Relaxed structures: Co2AuSn4

In Co2AuSn4 at 2.5 GPa, every Co atom was replaced by Ni, Cu, Pd or Ag. Each began in the structure of Co2AuSn4, and the atoms and the lattice relaxed at 2.5 GPa within its symmetry.

Ni2AuSn4 (R-3m), at 2.5 GPa, relaxed in r2SCAN (VASP):
{"group": "R-3m", "cell": {"a": 4.206, "c": 26.422}, "sites": [["Au", "3a", 0, 0, 0], ["Ni", "6c", 0, 0, 0.0996], ["Sn", "6c", 0, 0, 0.2004], ["Sn", "6c", 0, 0, 0.3893]]}

Ni2AuSn4 (R-3m), at 2.5 GPa, relaxed in PBEsol (VASP):
{"group": "R-3m", "cell": {"a": 4.184, "c": 26.281}, "sites": [["Au", "3a", 0, 0, 0], ["Ni", "6c", 0, 0, 0.0994], ["Sn", "6c", 0, 0, 0.2005], ["Sn", "6c", 0, 0, 0.3887]]}

Cu2AuSn4 (R-3m), at 2.5 GPa, relaxed in r2SCAN (VASP):
{"group": "R-3m", "cell": {"a": 4.33, "c": 26.711}, "sites": [["Au", "3a", 0, 0, 0], ["Cu", "6c", 0, 0, 0.0988], ["Sn", "6c", 0, 0, 0.2008], ["Sn", "6c", 0, 0, 0.3844]]}

Cu2AuSn4 (R-3m), at 2.5 GPa, relaxed in PBEsol (VASP):
{"group": "R-3m", "cell": {"a": 4.308, "c": 26.519}, "sites": [["Au", "3a", 0, 0, 0], ["Cu", "6c", 0, 0, 0.0987], ["Sn", "6c", 0, 0, 0.201], ["Sn", "6c", 0, 0, 0.3839]]}

Pd2AuSn4 (R-3m), at 2.5 GPa, relaxed in r2SCAN (VASP):
{"group": "R-3m", "cell": {"a": 4.333, "c": 27.717}, "sites": [["Au", "3a", 0, 0, 0], ["Pd", "6c", 0, 0, 0.0992], ["Sn", "6c", 0, 0, 0.1994], ["Sn", "6c", 0, 0, 0.3847]]}

Pd2AuSn4 (R-3m), at 2.5 GPa, relaxed in PBEsol (VASP):
{"group": "R-3m", "cell": {"a": 4.308, "c": 27.487}, "sites": [["Au", "3a", 0, 0, 0], ["Pd", "6c", 0, 0, 0.099], ["Sn", "6c", 0, 0, 0.1996], ["Sn", "6c", 0, 0, 0.3844]]}

Ag2AuSn4 (R-3m), at 2.5 GPa, relaxed in r2SCAN (VASP):
{"group": "R-3m", "cell": {"a": 4.433, "c": 28.803}, "sites": [["Ag", "6c", 0, 0, 0.0966], ["Au", "3a", 0, 0, 0], ["Sn", "6c", 0, 0, 0.1967], ["Sn", "6c", 0, 0, 0.3759]]}

Ag2AuSn4 (R-3m), at 2.5 GPa, relaxed in PBEsol (VASP):
{"group": "R-3m", "cell": {"a": 4.424, "c": 28.151}, "sites": [["Ag", "6c", 0, 0, 0.0974], ["Au", "3a", 0, 0, 0], ["Sn", "6c", 0, 0, 0.1989], ["Sn", "6c", 0, 0, 0.3773]]}
